Relaxed structures: Y2ZnIn

Films of Y2ZnIn with (110) faces were cut to different thicknesses. Each has the bulk's composition, and bare surfaces. The in-plane lattice was held at the bulk's, and all atoms relaxed.

Y2ZnIn (Fm-3m), relaxed in r2SCAN+SOC:
{"group": "Fm-3m", "cell": {"a": 7.339}, "sites": [["In", "4b", 0, 0, 0.5], ["Y", "8c", 0.25, 0.25, 0.25], ["Zn", "4a", 0, 0, 0]]}

The (110) surface of Y2ZnIn (Fm-3m), 5.1 Å film, relaxed in r2SCAN:
8
Lattice="5.1903 0 0 0 7.3402 0 0 0 15.5643" pbc="T T F"
Y 0 1.861 6.383
Y 0 5.48 6.383
In 2.595 0 6.512
Zn 2.595 3.67 6.828
Zn 0 0 8.736
In 0 3.67 9.052
Y 2.595 1.81 9.181
Y 2.595 5.531 9.181

The (110) surface of Y2ZnIn (Fm-3m), 5.1 Å film, relaxed in PBEsol:
8
Lattice="5.1286 0 0 0 7.2529 0 0 0 15.5643" pbc="T T F"
Y 0 1.842 6.397
Y 0 5.41 6.397
In 2.564 0 6.528
Zn 2.564 3.626 6.851
Zn 0 0 8.713
In 0 3.626 9.036
Y 2.564 1.784 9.167
Y 2.564 5.469 9.167

The (110) surface of Y2ZnIn (Fm-3m), 5.1 Å film, relaxed in r2SCAN+SOC:
8
Lattice="5.1891 0 0 0 7.3385 0 0 0 15.5643" pbc="T T F"
Y 0 1.86 6.383
Y 0 5.479 6.383
In 2.595 0 6.513
Zn 2.595 3.669 6.824
Zn 0 0 8.74
In 0 3.669 9.052
Y 2.595 1.81 9.181
Y 2.595 5.529 9.181

The (110) surface of Y2ZnIn (Fm-3m), 7.7 Å film, relaxed in r2SCAN:
12
Lattice="5.1903 0 0 0 7.3402 0 0 0 18.1285" pbc="T T F"
In 2.595 0 6.35
Y 0 1.834 6.51
Y 0 5.506 6.51
Zn 2.595 3.67 6.63
Zn 0 0 9.064
Y 2.595 1.81 9.064
In 0 3.67 9.064
Y 2.595 5.53 9.064
Zn 2.595 3.67 11.499
Y 0 1.834 11.618
Y 0 5.506 11.618
In 2.595 0 11.778

The (110) surface of Y2ZnIn (Fm-3m), 7.7 Å film, relaxed in PBEsol:
12
Lattice="5.1286 0 0 0 7.2529 0 0 0 18.1285" pbc="T T F"
In 2.564 0 6.384
Y 0 1.813 6.55
Y 0 5.44 6.55
Zn 2.564 3.626 6.675
Zn 0 0 9.064
Y 2.564 1.784 9.064
In 0 3.626 9.064
Y 2.564 5.469 9.064
Zn 2.564 3.626 11.454
Y 0 1.813 11.578
Y 0 5.44 11.578
In 2.564 0 11.744

The (110) surface of Y2ZnIn (Fm-3m), 7.7 Å film, relaxed in r2SCAN+SOC:
12
Lattice="5.1891 0 0 0 7.3385 0 0 0 18.1285" pbc="T T F"
In 2.595 0 6.351
Y 0 1.833 6.509
Y 0 5.505 6.509
Zn 2.595 3.669 6.63
Zn 0 0 9.064
Y 2.595 1.81 9.064
In 0 3.669 9.064
Y 2.595 5.529 9.064
Zn 2.595 3.669 11.498
Y 0 1.833 11.619
Y 0 5.505 11.619
In 2.595 0 11.777

The (110) surface of Y2ZnIn (Fm-3m), 10.3 Å film, relaxed in r2SCAN:
16
Lattice="5.1903 0 0 0 7.3402 0 0 0 20.6928" pbc="T T F"
In 2.595 0 6.351
Y 0 1.828 6.441
Y 0 5.512 6.441
Zn 2.595 3.67 6.616
Zn 0 0 9.044
In 0 3.67 9.026
Y 2.595 1.819 9.091
Y 2.595 5.522 9.091
Y 0 1.851 11.602
Zn 2.595 3.67 11.649
Y 0 5.489 11.602
In 2.595 0 11.667
Zn 0 0 14.077
Y 2.595 1.842 14.252
In 0 3.67 14.342
Y 2.595 5.499 14.252

The (110) surface of Y2ZnIn (Fm-3m), 10.3 Å film, relaxed in PBEsol:
16
Lattice="5.1286 0 0 0 7.2529 0 0 0 20.6928" pbc="T T F"
In 2.564 0 6.398
Y 0 1.806 6.5
Y 0 5.447 6.5
Zn 2.564 3.626 6.69
In 0 3.626 9.042
Zn 0 0 9.051
Y 2.564 1.797 9.11
Y 2.564 5.456 9.11
Y 0 1.83 11.583
Zn 2.564 3.626 11.641
Y 0 5.423 11.583
In 2.564 0 11.651
Zn 0 0 14.003
Y 2.564 1.82 14.193
Y 2.564 5.432 14.193
In 0 3.626 14.295

The (110) surface of Y2ZnIn (Fm-3m), 10.3 Å film, relaxed in r2SCAN+SOC:
16
Lattice="5.1891 0 0 0 7.3385 0 0 0 20.6928" pbc="T T F"
In 2.595 0 6.356
Y 0 1.828 6.44
Y 0 5.511 6.44
Zn 2.595 3.669 6.619
Zn 0 0 9.039
In 0 3.669 9.023
Y 2.595 1.819 9.092
Y 2.595 5.52 9.092
Y 0 1.851 11.601
Y 0 5.488 11.601
In 2.595 0 11.67
Zn 2.595 3.669 11.654
Zn 0 0 14.074
Y 2.595 1.841 14.253
In 0 3.669 14.336
Y 2.595 5.497 14.253

The (110) surface of Y2ZnIn (Fm-3m), 12.8 Å film, relaxed in r2SCAN:
20
Lattice="5.1903 0 0 0 7.3402 0 0 0 23.2571" pbc="T T F"
In 2.595 0 6.309
Y 0 1.829 6.441
Y 0 5.511 6.441
Zn 2.595 3.67 6.602
Zn 0 0 9.018
Y 2.595 1.823 9.049
In 0 3.67 9.045
Y 2.595 5.517 9.049
In 2.595 0 11.629
Y 0 1.84 11.629
Zn 2.595 3.67 11.629
Y 0 5.501 11.629
Zn 0 0 14.239
Y 2.595 1.823 14.208
In 0 3.67 14.213
Y 2.595 5.517 14.208
Zn 2.595 3.67 16.655
Y 0 1.829 16.816
Y 0 5.511 16.816
In 2.595 0 16.948

The (110) surface of Y2ZnIn (Fm-3m), 12.8 Å film, relaxed in PBEsol:
20
Lattice="5.1286 0 0 0 7.2529 0 0 0 23.2571" pbc="T T F"
In 2.564 0 6.375
Y 0 1.808 6.519
Y 0 5.445 6.519
Zn 2.564 3.626 6.689
Zn 0 0 9.049
Y 2.564 1.8 9.085
In 0 3.626 9.08
Y 2.564 5.453 9.085
In 2.564 0 11.629
Y 0 1.816 11.629
Zn 2.564 3.626 11.629
Y 0 5.437 11.629
Zn 0 0 14.208
Y 2.564 1.8 14.172
In 0 3.626 14.177
Y 2.564 5.453 14.172
Zn 2.564 3.626 16.568
Y 0 1.808 16.738
Y 0 5.445 16.738
In 2.564 0 16.882

The (110) surface of Y2ZnIn (Fm-3m), 12.8 Å film, relaxed in r2SCAN+SOC:
20
Lattice="5.1891 0 0 0 7.3385 0 0 0 23.2571" pbc="T T F"
In 2.595 0 6.313
Y 0 1.829 6.44
Y 0 5.51 6.44
Zn 2.595 3.669 6.602
Zn 0 0 9.017
Y 2.595 1.823 9.05
In 0 3.669 9.043
Y 2.595 5.516 9.05
In 2.595 0 11.629
Y 0 1.838 11.629
Zn 2.595 3.669 11.629
Y 0 5.5 11.629
Zn 0 0 14.24
Y 2.595 1.823 14.207
In 0 3.669 14.214
Y 2.595 5.516 14.207
Zn 2.595 3.669 16.655
Y 0 1.829 16.817
Y 0 5.51 16.817
In 2.595 0 16.944
